Relaxed structures: Pt2Si3

A uniaxial stress strained Pt2Si3 along [11-20]. Positive strain is tensile. The atoms and the rest of the lattice relaxed, so that the only stress is the imposed one.

Pt2Si3 (P63/mmc), relaxed in LAK (VASP):
{"group": "P6_3/mmc", "cell": {"a": 3.925, "c": 12.059}, "sites": [["Pt", "4f", "1/3", "2/3", 0.1361], ["Si", "2b", 0, 0, 0.25], ["Si", "4f", "1/3", "2/3", 0.5642]]}

Pt2Si3 (P63/mmc), -0.5% uniaxial strain along [11-20], relaxed in r2SCAN (VASP):
{"group": "Cmcm", "cell": {"a": 3.89, "b": 6.796, "c": 12.023}, "sites": [["Pt", "8f", 0, 0.3335, 0.1371], ["Si", "4c", 0, 0.0019, 0.25], ["Si", "8f", 0, 0.3344, 0.5644]]}

Pt2Si3 (P63/mmc), -0.5% uniaxial strain along [11-20], relaxed in PBEsol (VASP):
{"group": "Cmcm", "cell": {"a": 3.884, "b": 6.787, "c": 11.977}, "sites": [["Pt", "8f", 0, 0.3332, 0.1375], ["Si", "4c", 0, 0.0017, 0.25], ["Si", "8f", 0, 0.3347, 0.5653]]}

Pt2Si3 (P63/mmc), +0.5% uniaxial strain along [11-20], relaxed in r2SCAN (VASP):
{"group": "Cmcm", "cell": {"a": 3.929, "b": 6.748, "c": 12.013}, "sites": [["Pt", "8f", 0, 0.333, 0.637], ["Si", "4c", 0, 0.002, 0.25], ["Si", "8f", 0, 0.3324, 0.0646]]}

Pt2Si3 (P63/mmc), +0.5% uniaxial strain along [11-20], relaxed in PBEsol (VASP):
{"group": "Cmcm", "cell": {"a": 3.923, "b": 6.736, "c": 11.968}, "sites": [["Pt", "8f", 0, 0.3331, 0.6374], ["Si", "4c", 0, 0.0018, 0.25], ["Si", "8f", 0, 0.3323, 0.0655]]}

Pt2Si3 (P63/mmc), +1% uniaxial strain along [11-20], relaxed in r2SCAN (VASP):
{"group": "Cmcm", "cell": {"a": 3.949, "b": 6.727, "c": 12.007}, "sites": [["Pt", "8f", 0, 0.3323, 0.637], ["Si", "4c", 0, 0.0039, 0.25], ["Si", "8f", 0, 0.3318, 0.0647]]}

Pt2Si3 (P63/mmc), +1% uniaxial strain along [11-20], relaxed in PBEsol (VASP):
{"group": "Cmcm", "cell": {"a": 3.942, "b": 6.713, "c": 11.963}, "sites": [["Pt", "8f", 0, 0.3327, 0.6374], ["Si", "4c", 0, 0.0037, 0.25], ["Si", "8f", 0, 0.3314, 0.0655]]}

Pt2Si3 (P63/mmc), +1% uniaxial strain along [11-20], relaxed in LAK (VASP):
{"group": "Cmcm", "cell": {"a": 3.965, "b": 6.751, "c": 12.05}, "sites": [["Pt", "8f", 0, 0.332, 0.636], ["Si", "4c", 0, 0.0048, 0.25], ["Si", "8f", 0, 0.3319, 0.0644]]}

Pt2Si3 (P63/mmc), +1% uniaxial strain along [11-20], other dimensions held, relaxed in r2SCAN (VASP):
{"group": "Cmcm", "cell": {"a": 3.949, "b": 6.772, "c": 12.018}, "sites": [["Pt", "8f", 0, 0.3329, 0.6368], ["Si", "4c", 0, 0.0023, 0.25], ["Si", "8f", 0, 0.3323, 0.0648]]}

Pt2Si3 (P63/mmc), +1% uniaxial strain along [11-20], other dimensions held, relaxed in PBEsol (VASP):
{"group": "Cmcm", "cell": {"a": 3.942, "b": 6.761, "c": 11.973}, "sites": [["Pt", "8f", 0, 0.3331, 0.6372], ["Si", "4c", 0, 0.002, 0.25], ["Si", "8f", 0, 0.3322, 0.0658]]}
